Relaxed structures: LaFeO3

Films of LaFeO3 with (11-20) faces were cut to different thicknesses. Each has the bulk's composition, and bare surfaces. The in-plane lattice was held at the bulk's, and all atoms relaxed.

The (11-20) surface of LaFeO3 (R-3c), 5.4 Å film, spin-polarized, relaxed in PBEsol:
20
Lattice="5.3736 0.0006 0 -0.119 7.6402 0 0 0 18.173" pbc="T T F"
O 0.918 3.826 6.77
O 4.277 7.635 6.77
La -0.03 1.91 7.743
O 2.657 1.91 7.719
La -0.089 5.73 7.739
Fe 2.849 0.004 7.755
Fe 2.466 3.817 7.755
O 2.598 5.73 7.777
O 1.2 0.012 8.69
O 4.114 3.809 8.69
O 3.887 0.012 9.483
O 1.427 3.809 9.483
Fe 0.162 0.003 10.418
La 2.657 1.91 10.43
Fe 5.152 3.817 10.418
O -0.089 5.73 10.396
La 2.598 5.73 10.434
O -0.03 1.91 10.454
O 3.605 3.827 11.403
O 1.59 7.634 11.403

The (11-20) surface of LaFeO3 (R-3c), 8.2 Å film, spin-polarized, relaxed in PBEsol:
30
Lattice="5.3736 0.0006 0 -0.119 7.6402 0 0 0 20.8897" pbc="T T F"
O 0.908 3.828 6.756
O 4.287 7.633 6.756
Fe 2.832 0.005 7.715
La -0.03 1.91 7.736
O 2.657 1.91 7.666
Fe 2.482 3.816 7.715
La -0.089 5.73 7.736
O 2.598 5.73 7.735
O 1.197 0.016 8.733
O 4.117 3.805 8.733
O 3.823 0.022 9.421
O 1.491 3.799 9.421
Fe 0 0 10.445
La 2.657 1.91 10.447
Fe -0.06 3.82 10.445
O -0.089 5.73 10.409
La 2.598 5.73 10.443
O -0.03 1.91 10.481
O 3.764 3.842 11.469
O 1.431 7.619 11.469
O 1.137 3.836 12.156
O 4.058 7.625 12.156
La -0.03 1.91 13.154
O 2.657 1.91 13.155
Fe 2.772 3.825 13.175
La -0.089 5.73 13.154
O 2.598 5.73 13.223
Fe 2.423 7.636 13.175
O 0.968 0.008 14.134
O 4.346 3.813 14.134

The (11-20) surface of LaFeO3 (R-3c), 10.9 Å film, spin-polarized, relaxed in PBEsol:
40
Lattice="5.3736 0.0006 0 -0.119 7.6402 0 0 0 23.6065" pbc="T T F"
O 0.891 3.83 6.776
O 4.304 7.63 6.776
Fe 2.84 0.007 7.737
O 2.657 1.91 7.676
Fe 2.474 3.813 7.737
La -0.03 1.91 7.765
La -0.089 5.73 7.765
O 2.598 5.73 7.763
O 1.213 0.024 8.811
O 4.101 3.796 8.811
O 3.844 0.032 9.417
O 1.47 3.789 9.417
La 2.657 1.91 10.446
Fe 5.281 3.822 10.445
O -0.089 5.73 10.379
La 2.598 5.73 10.435
Fe -0.086 7.639 10.445
O -0.03 1.91 10.484
O 3.737 3.856 11.55
O 1.458 7.605 11.55
O 1.05 3.856 12.056
O 4.145 7.605 12.056
O 2.657 1.91 13.122
La -0.03 1.91 13.16
Fe 2.595 3.822 13.161
La -0.089 5.73 13.172
O 2.598 5.73 13.227
Fe 2.6 7.639 13.161
O 1.157 0.032 14.189
O 4.157 3.789 14.189
O 3.899 0.025 14.795
O 1.415 3.796 14.795
La 2.657 1.91 15.841
O -0.089 5.73 15.843
La 2.598 5.73 15.842
Fe 0.153 0.007 15.87
O -0.03 1.91 15.93
Fe 5.161 3.813 15.87
O 3.578 3.831 16.83
O 1.617 7.63 16.83
